Computed properties of NbWS3Te (Pmm2)

The starting structure is that of WS2 (P6_3/mmc), with 1/4 of the S replaced by Te and 1/2 of the W replaced by Nb in one ordered arrangement.

How was it computed?
Structure relaxed by PBE+D3(BJ) in the program GPAW.

Computing times, on virtual CPUs of a shared server
Method | k-points | One run
PBE+D3(BJ) (GPAW) | 10×3×6 | 2.4 min on 6 CPUs
One run is the wall time to compute the 12-atom cell from scratch, at fixed geometry with those k-points, plus any analysis of its bands, orbitals and charges, which differs between methods.

The density of states is a broadened average over interpolated bands, and can be 20% or more from the value at the Fermi level itself. The formation energy's elemental references include the S8 molecule. The k-mesh alone can make changes of about 3% in the density of states, so its trend here is hardly resolved.

Where are the atoms?
data_NbWS3Te
_symmetry_space_group_name_H-M 'Pmm2'
_symmetry_Int_Tables_number 25
_cell_length_a 3.296
_cell_length_b 12.591
_cell_length_c 5.669
_cell_angle_alpha 90
_cell_angle_beta 90
_cell_angle_gamma 90
loop_
_atom_site_label
_atom_site_fract_x
_atom_site_fract_y
_atom_site_fract_z
S1 0 0.1207 0.8302
S2 0 0.3755 0.1627
S3 0.5 0.124 0.3391
Nb1 0 0 0.1732
Nb2 0.5 0.5 0.3248
Te1 0.5 0.346 0.6679
W1 0.5 0 0.6641
W2 0 0.5 0.838

What does the calculation predict?
Formation energy (eV/atom): PBE+D3(BJ) gives −0.859
Volume per atom (Å³): PBE+D3(BJ) gives 19.60
Density of states within 0.4 eV of E_F (states/eV per atom): PBE+D3(BJ) gives 0.45

It has no band gap in PBE+D3(BJ), and the states at the Fermi level are mainly Nb d and W d.